Relaxed structures: Ta3Nb4N7

Hydrostatic pressure was applied to Ta3Nb4N7. The atoms and the lattice relaxed at each pressure.

Ta3Nb4N7 (C2/m), at 1.5 GPa, relaxed in PBEsol (VASP):
{"group": "C2/m", "cell": {"a": 13.371, "b": 3.087, "c": 7.663, "beta": 112.06}, "sites": [["N", "2a", 0, 0, 0], ["N", "4i", 0.0693, 0.5, 0.7058], ["N", "4i", 0.1466, 0, 0.4443], ["N", "4i", 0.2103, 0.5, 0.1207], ["Nb", "4i", 0.0775, 0.5, 0.2232], ["Nb", "4i", 0.2242, 0.5, 0.6609], ["Ta", "2c", 0, 0, 0.5], ["Ta", "4i", 0.1355, 0, 0.9142]]}

Ta3Nb4N7 (C2/m), at 3 GPa, relaxed in PBEsol (VASP):
{"group": "C2/m", "cell": {"a": 13.353, "b": 3.083, "c": 7.651, "beta": 112.07}, "sites": [["N", "2a", 0, 0, 0], ["N", "4i", 0.0693, 0.5, 0.7059], ["N", "4i", 0.1466, 0, 0.4442], ["N", "4i", 0.2102, 0.5, 0.1208], ["Nb", "4i", 0.0774, 0.5, 0.2231], ["Nb", "4i", 0.2241, 0.5, 0.6607], ["Ta", "2c", 0, 0, 0.5], ["Ta", "4i", 0.1356, 0, 0.9142]]}

Ta3Nb4N7 (C2/m), at 6 GPa, relaxed in PBEsol (VASP):
{"group": "C2/m", "cell": {"a": 13.317, "b": 3.075, "c": 7.629, "beta": 112.08}, "sites": [["N", "2a", 0, 0, 0], ["N", "4i", 0.0693, 0.5, 0.706], ["N", "4i", 0.1466, 0, 0.444], ["N", "4i", 0.2102, 0.5, 0.1211], ["Nb", "4i", 0.0773, 0.5, 0.2229], ["Nb", "4i", 0.2238, 0.5, 0.6605], ["Ta", "2c", 0, 0, 0.5], ["Ta", "4i", 0.1357, 0, 0.9144]]}
